Relaxed structures: Al6SbP2As3

Films of Al6SbP2As3 with (10-10) faces were cut to different thicknesses. Each has the bulk's composition, and bare surfaces. Indices refer to the conventional cell of the ordered crystal (P31m). On the hexagonal axes of the simpler crystal in which Sb and P aren't told apart, (10-10) is of the type {11-20}. The in-plane lattice was held at the bulk's, and all atoms relaxed.

The (10-10) surface of Al6SbP2As3 (P31m), 6.0 Å film, relaxed in PBEsol (Quantum ESPRESSO):
12
Lattice="6.9421 0 0 0 6.5862 0 0 0 17.3493" pbc="T T F"
As 4.755 5.745 6.41
P 2.16 2.42 6.531
Al 4.147 3.487 6.982
Al 2.709 0.24 7.091
Sb 5.82 2.339 8.675
Al 1.425 3.143 8.675
As 1.197 5.66 8.675
Al 5.667 6.235 8.675
Al 2.709 0.24 10.258
Al 4.147 3.487 10.367
P 2.16 2.42 10.819
As 4.755 5.745 10.939

The (10-10) surface of Al6SbP2As3 (P31m), 12.0 Å film, relaxed in PBEsol (Quantum ESPRESSO):
24
Lattice="6.9421 0 0 0 6.5862 0 0 0 23.3663" pbc="T T F"
As 4.728 5.799 6.393
P 2.191 2.467 6.544
Al 4.143 3.565 7.051
Al 2.742 0.315 7.19
Al 1.375 3.223 8.618
Al 5.741 6.329 8.571
Sb 5.806 2.398 8.696
As 1.202 5.707 8.672
Al 2.298 0.016 10.712
P 2.303 2.412 10.661
As 4.6 5.701 10.688
Al 4.524 3.231 10.867
Al 1.053 3.231 12.499
Al 5.769 0.016 12.655
P 5.774 2.412 12.705
As 1.128 5.701 12.678
Sb 2.335 2.398 14.67
Al 4.846 3.223 14.748
As 4.673 5.707 14.694
Al 2.27 6.329 14.795
Al 6.213 0.315 16.176
Al 0.672 3.565 16.315
P 5.663 2.467 16.822
As 1.257 5.799 16.974

The (10-10) surface of Al6SbP2As3 (P31m), 18.1 Å film, relaxed in PBEsol (Quantum ESPRESSO):
36
Lattice="6.9421 0 0 0 6.5862 0 0 0 29.3833" pbc="T T F"
As 4.735 5.819 6.398
P 2.194 2.488 6.551
Al 4.146 3.586 7.053
Al 2.745 0.334 7.186
Al 1.379 3.243 8.627
Al 5.741 6.348 8.581
Sb 5.81 2.418 8.696
As 1.203 5.726 8.662
Al 2.304 0.037 10.696
P 2.304 2.433 10.674
As 4.605 5.726 10.703
Al 4.525 3.256 10.863
Al 1.057 3.251 12.517
As 1.118 5.717 12.645
Al 5.775 0.043 12.676
P 5.781 2.431 12.694
Sb 2.307 2.425 14.692
Al 4.811 3.257 14.692
As 4.684 5.723 14.692
Al 2.313 6.375 14.692
Al 5.775 0.043 16.707
P 5.781 2.431 16.689
As 1.118 5.717 16.739
Al 1.057 3.251 16.867
Al 4.525 3.256 18.521
Al 2.304 0.037 18.688
P 2.304 2.433 18.709
As 4.605 5.726 18.68
Sb 5.81 2.418 20.687
As 1.203 5.726 20.721
Al 1.379 3.243 20.756
Al 5.741 6.348 20.802
Al 2.745 0.334 22.198
Al 4.146 3.586 22.33
P 2.194 2.488 22.832
As 4.735 5.819 22.985
